Crystal record: Ge5S2Se3 (R-3m)

This crystal was derived from Sn5S2Se3 (R-3m; itself made from SnSe by substitution) by replacing Sn by Ge.

VASP relaxed the cell in PBE, with PBE PAW potentials (S, Ge_d, Se), a 500 eV cutoff, Gaussian smearing of 0.02 eV. A copy was also relaxed with the machine-learned potential PET-OMat-S.

Computing times, on virtual CPUs of a shared server
Method | k-points | One run
PBE (VASP) | 7×7×7 | 3.4 min on 2 CPUs
PET-OMat-S | n/a | under 1 s on 1 CPU
One run is the wall time to compute the 10-atom cell from scratch, at fixed geometry with those k-points, plus any analysis of its bands, orbitals and charges, which differs between methods.

A machine-learned potential finds that this structure, once disturbed, distorts and gains at least 26 meV per atom. The formation energy's elemental references include the S8 molecule.

Trigonal, R-3m (No. 166, hexagonal axes), with a = 3.940 Å, c = 48.248 Å
S 6c (0, 0, 0.1984)
Se 3a (0, 0, 0), 6c (0, 0, 0.4022)
Ge 6c (0, 0, 0.2989), 6c (0, 0, 0.1033), 3b (0, 0, 1/2)

At 0 K, PET-OMat-S finds it unstable, with imaginary vibration at the zone centre (down to 118i cm⁻¹).

Formation energy (eV/atom): PBE gives −0.204, PET-OMat-S gives −0.200
Volume per atom (Å³): PBE gives 21.62, PET-OMat-S gives 21.67
Bulk modulus (GPa): PET-OMat-S gives 56

It has no band gap in PBE. Local-orbital LDA in the program SIESTA disagrees on the formation energy, giving −0.365 eV/atom.